Relaxed structures: FeAlO3

In FeAlO3 at 4 GPa, every Al atom was replaced by Sc, Ga or In. Each began in the structure of FeAlO3, and the atoms and the lattice relaxed at 4 GPa within its symmetry.

FeScO3 (R32), at 4 GPa, spin-polarized, relaxed in PBEsol:
{"group": "R32", "cell": {"a": 5.095, "c": 13.93}, "sites": [["Fe", "6c", 0, 0, 0.106], ["O", "9d", 0, 0.2928, 0], ["O", "9e", 0, 0.6816, 0.5], ["Sc", "6c", 0, 0, 0.3938]]}

FeGaO3 (R32), at 4 GPa, spin-polarized, relaxed in PBEsol:
{"group": "R32", "cell": {"a": 4.97, "c": 13.442}, "sites": [["Fe", "6c", 0, 0, 0.1074], ["Ga", "6c", 0, 0, 0.3928], ["O", "9d", 0, 0.3068, 0], ["O", "9e", 0, 0.6952, 0.5]]}

FeInO3 (R32), at 4 GPa, spin-polarized, relaxed in PBEsol:
{"group": "R32", "cell": {"a": 5.246, "c": 13.888}, "sites": [["Fe", "6c", 0, 0, 0.1082], ["In", "6c", 0, 0, 0.3912], ["O", "9d", 0, 0.2788, 0], ["O", "9e", 0, 0.6749, 0.5]]}
